MnWC2 (Amm2)

This crystal was modelled from MnVC2 (Amm2; itself made from CrB by substitution) by replacing V by W.

Method
GPAW relaxed the cell in PBEsol, with GPAW's PBE PAW data sets, plane waves to 550 eV, Gaussian smearing of 0.1 eV. A copy was also relaxed with the machine-learned potential PET-OMat-S.

Computing times, on virtual CPUs of a shared server
Method | k-points | One run
PBEsol (GPAW) | 15×13×13 | 2.4 min on 2 CPUs
r2SCAN (VASP) | 15×13×13 | not given
PET-OMat-S | n/a | under 1 s on 1 CPU
One run is the wall time to compute the 4-atom cell from scratch, at fixed geometry with those k-points, plus any analysis of its bands, orbitals and charges, which differs between methods.

A machine-learned potential finds that this structure, once disturbed, distorts and gains at least 142 meV per atom. The density of states is a broadened average over interpolated bands, and can be 20% or more from the value at the Fermi level itself. The properties listed below are for a state with no moment on Mn. The formation energy's elemental references include diamond-cubic C and antiferromagnetic fcc Mn. The Fermi velocity is from interpolated bands, which at times puts it 10 to 20% too low.

Structure
The crystal is orthorhombic (Amm2). Its primitive cell in POSCAR format:
MnWC2
1.0
2.6193 0 0
0 1.8859 3.6359
0 -1.8859 3.6359
C W Mn
2 1 1
Direct
0.5 0.4387 0.4387
0 0.5525 0.5525
0 0.8392 0.8392
0.5 0.1696 0.1696

Properties
Property | Method and value
Formation energy (eV/atom) | PBEsol gives 0.568, PET-OMat-S gives 0.657
Volume per atom (Å³) | PBEsol gives 8.98, PET-OMat-S gives 9.26
Density of states at E_F (states/eV per atom) | PBEsol gives 0.44
Mean Fermi velocity (10⁵ m/s) | PBEsol gives 3.9

It has no band gap in PBEsol, and the states at the Fermi level are mainly Mn d.

Stability
At 0 K, PET-OMat-S finds it unstable, with imaginary vibration at the zone centre (down to 81i cm⁻¹). In PBEsol it is unstable against its elements.